Crystal record: Zr3S2Se4 (C2/m)

This crystal was built from Sn3S2Se4 (C2/m; itself made from SnSe2 by substitution) by replacing Sn by Zr.

The DFT code relaxed the cell in PBE+D3(BJ), with the DFT code's soft PAW datasets, plane waves to 420 eV, Gaussian smearing of 0.02 eV. That geometry also served for the hybrid HSE06. A copy was also relaxed with the machine-learned potential MACE-MPA-0+D3(BJ).

Computing times, on virtual CPUs of a shared Intel Xeon (Granite Rapids) server
Method | k-points | Work | Runs | Total CPU time
PBE+D3(BJ) | 5×5×4 | 4 cells of 9 atoms, relaxed, some with phonons, elastic constants and permittivity | 126 | 6 h
r2SCAN+D3(BJ)-ATM | 5×5×4 | 4 cells of 9 atoms, relaxed | 29 | 26 min
HSE06 | 3×3×3 | 4 cells of 9 atoms, fixed geometry | 4 | 23 min
MACE-MPA-0+D3(BJ) | n/a | 4 cells of 9 atoms, relaxed, some with phonons and elastic constants | 121 | 1.2 min
This crystal was computed as one of a series. A total includes any relaxation, mostly from another method's geometry, and further runs for band edges, spin states, other properties or references, whose cells and meshes can differ.

The HSE06 k-mesh misses a band edge, which was reached by a step of 0.51 eV along the PBE+D3(BJ) bands. The formation energy's elemental references include the S8 molecule.

data_Zr3S2Se4
_symmetry_space_group_name_H-M 'C2/m'
_symmetry_Int_Tables_number 12
_cell_length_a 6.412
_cell_length_b 11.104
_cell_length_c 5.971
_cell_angle_alpha 90
_cell_angle_beta 90.5
_cell_angle_gamma 90
loop_
_atom_site_label
_atom_site_fract_x
_atom_site_fract_y
_atom_site_fract_z
S1 0.6709 0 0.2401
Se1 0.1678 0.1676 0.2698
Zr1 0 0 0
Zr2 0 0.3366 0

Zr has 2 S at 2.55 to 2.56 and 4 Se at 2.68 to 2.69 Å.

Property | PBE+D3(BJ) | HSE06 | MACE-MPA-0+D3(BJ)
Band gap (eV) | 0.20 | 0.86 | n/a
Formation energy (eV/atom) | −1.454 | n/a | −1.453
Volume per atom (Å³) | 23.62 | n/a | 23.70
Bulk modulus (GPa) | 37 | n/a | 37
Shear modulus (GPa) | 27 | n/a | 25

At 0 K, PBE+D3(BJ) finds no imaginary vibration at the zone centre.